Relaxed structures: Ti2InS

In Ti2InS, every Ti atom was replaced by Zr or Hf. Each began in the structure of Ti2InS, and the atoms and the lattice relaxed within its symmetry.

Ti2InS (R3m), relaxed in SOGGA11 (VASP):
{"group": "R3m", "cell": {"a": 3.428, "c": 21.952}, "sites": [["In", "3a", 0, 0, 0.4379], ["S", "3a", 0, 0, 0.6058], ["Ti", "3a", 0, 0, 0.212], ["Ti", "3a", 0, 0, 0.9995]]}

Ti2InS (R3m), relaxed in BLYP (VASP):
{"group": "R3m", "cell": {"a": 3.466, "c": 21.836}, "sites": [["In", "3a", 0, 0, 0.5622], ["S", "3a", 0, 0, 0.3941], ["Ti", "3a", 0, 0, 0.7887], ["Ti", "3a", 0, 0, 0.9999]]}

Ti2InS (R3m), relaxed in r2SCAN+rVV10 (VASP):
{"group": "R3m", "cell": {"a": 3.352, "c": 21.64}, "sites": [["In", "3a", 0, 0, 0.562], ["S", "3a", 0, 0, 0.3942], ["Ti", "3a", 0, 0, 0.7898], ["Ti", "3a", 0, 0, 0.9989]]}

Zr2InS (R3m), relaxed in PBEsol (our DFT code):
{"group": "R3m", "cell": {"a": 3.526, "c": 22.549}, "sites": [["In", "3a", 0, 0, 0.5619], ["S", "3a", 0, 0, 0.3944], ["Zr", "3a", 0, 0, 0.7912], ["Zr", "3a", 0, 0, 0.9973]]}

Zr2InS (R3m), relaxed in SOGGA11 (VASP):
{"group": "R3m", "cell": {"a": 3.6, "c": 22.857}, "sites": [["In", "3a", 0, 0, 0.562], ["S", "3a", 0, 0, 0.3943], ["Zr", "3a", 0, 0, 0.789], ["Zr", "3a", 0, 0, 0.9995]]}

Zr2InS (R3m), relaxed in BLYP (VASP):
{"group": "R3m", "cell": {"a": 3.646, "c": 23.036}, "sites": [["In", "3a", 0, 0, 0.5621], ["S", "3a", 0, 0, 0.3942], ["Zr", "3a", 0, 0, 0.7916], ["Zr", "3a", 0, 0, 0.9969]]}

Zr2InS (R3m), relaxed in r2SCAN+rVV10 (VASP):
{"group": "R3m", "cell": {"a": 3.533, "c": 22.925}, "sites": [["In", "3a", 0, 0, 0.5619], ["S", "3a", 0, 0, 0.3944], ["Zr", "3a", 0, 0, 0.7922], ["Zr", "3a", 0, 0, 0.9963]]}

Hf2InS (R3m), relaxed in PBEsol (our DFT code):
{"group": "R3m", "cell": {"a": 3.46, "c": 22.565}, "sites": [["Hf", "3a", 0, 0, 0.0035], ["Hf", "3a", 0, 0, 0.2079], ["In", "3a", 0, 0, 0.4382], ["S", "3a", 0, 0, 0.6056]]}

Hf2InS (R3m), relaxed in SOGGA11 (VASP):
{"group": "R3m", "cell": {"a": 3.548, "c": 22.935}, "sites": [["Hf", "3a", 0, 0, 0.7908], ["Hf", "3a", 0, 0, 0.9978], ["In", "3a", 0, 0, 0.562], ["S", "3a", 0, 0, 0.3942]]}

Hf2InS (R3m), relaxed in BLYP (VASP):
{"group": "R3m", "cell": {"a": 3.558, "c": 23.179}, "sites": [["Hf", "3a", 0, 0, 0.7929], ["Hf", "3a", 0, 0, 0.9957], ["In", "3a", 0, 0, 0.562], ["S", "3a", 0, 0, 0.3942]]}

Hf2InS (R3m), relaxed in r2SCAN+rVV10 (VASP):
{"group": "R3m", "cell": {"a": 3.408, "c": 23.446}, "sites": [["Hf", "3a", 0, 0, 0.0058], ["Hf", "3a", 0, 0, 0.2056], ["In", "3a", 0, 0, 0.4383], ["S", "3a", 0, 0, 0.6056]]}

Hf2InS (R3m), held on the lattice of Ti2InS, relaxed in r2SCAN (our DFT code):
{"group": "R3m", "cell": {"a": 3.363, "c": 21.663}, "sites": [["Hf", "3a", 0, 0, 0.794], ["Hf", "3a", 0, 0, 0.9948], ["In", "3a", 0, 0, 0.5617], ["S", "3a", 0, 0, 0.3943]]}

Hf2InS (R3m), held on the lattice of Ti2InS, relaxed in PBEsol (our DFT code):
{"group": "R3m", "cell": {"a": 3.34, "c": 21.383}, "sites": [["Hf", "3a", 0, 0, 0.0049], ["Hf", "3a", 0, 0, 0.2064], ["In", "3a", 0, 0, 0.4383], ["S", "3a", 0, 0, 0.6056]]}

Hf2InS (R3m), held on the lattice of Ti2InS, relaxed in SOGGA11 (VASP):
{"group": "R3m", "cell": {"a": 3.428, "c": 21.952}, "sites": [["Hf", "3a", 0, 0, 0.7927], ["Hf", "3a", 0, 0, 0.996], ["In", "3a", 0, 0, 0.5618], ["S", "3a", 0, 0, 0.3943]]}

Hf2InS (R3m), held on the lattice of Ti2InS, relaxed in BLYP (VASP):
{"group": "R3m", "cell": {"a": 3.466, "c": 21.837}, "sites": [["Hf", "3a", 0, 0, 0.0051], ["Hf", "3a", 0, 0, 0.2062], ["In", "3a", 0, 0, 0.4381], ["S", "3a", 0, 0, 0.6058]]}

Hf2InS (R3m), held on the lattice of Ti2InS, relaxed in r2SCAN+rVV10 (VASP):
{"group": "R3m", "cell": {"a": 3.352, "c": 21.641}, "sites": [["Hf", "3a", 0, 0, 0.794], ["Hf", "3a", 0, 0, 0.9947], ["In", "3a", 0, 0, 0.5617], ["S", "3a", 0, 0, 0.3943]]}
